Relaxed structures: TiSe2O6

In TiSe2O6, every Ti atom was replaced by Ge, Sn or Hf. Each began in the structure of TiSe2O6, and the atoms and the lattice relaxed within its symmetry.

GeSe2O6 (P21/c), relaxed in PBE:
{"group": "P2_1/c", "cell": {"a": 4.744, "b": 8.25, "c": 7.051, "beta": 114.4}, "sites": [["Ge", "2b", 0.5, 0, 0], ["O", "4e", 0.1862, 0.1613, 0.9347], ["O", "4e", 0.205, 0.6383, 0.2972], ["O", "4e", 0.4233, 0.5724, 0.7376], ["Se", "4e", 0.1409, 0.6527, 0.8014]]}

SnSe2O6 (P21/c), relaxed in PBE:
{"group": "P2_1/c", "cell": {"a": 4.924, "b": 8.728, "c": 7.299, "beta": 112.92}, "sites": [["O", "4e", 0.1546, 0.1564, 0.9274], ["O", "4e", 0.214, 0.6497, 0.2914], ["O", "4e", 0.4217, 0.5742, 0.7479], ["Se", "4e", 0.1432, 0.6561, 0.8006], ["Sn", "2b", 0.5, 0, 0]]}

GeSe2O6 (P21/c), held on the lattice of TiSe2O6, relaxed in PBE:
{"group": "P2_1/c", "cell": {"a": 4.894, "b": 8.471, "c": 7.119, "beta": 112.75}, "sites": [["Ge", "2b", 0.5, 0, 0], ["O", "4e", 0.1811, 0.1578, 0.929], ["O", "4e", 0.2203, 0.6431, 0.2963], ["O", "4e", 0.4105, 0.5707, 0.7258], ["Se", "4e", 0.1397, 0.6548, 0.7943]]}
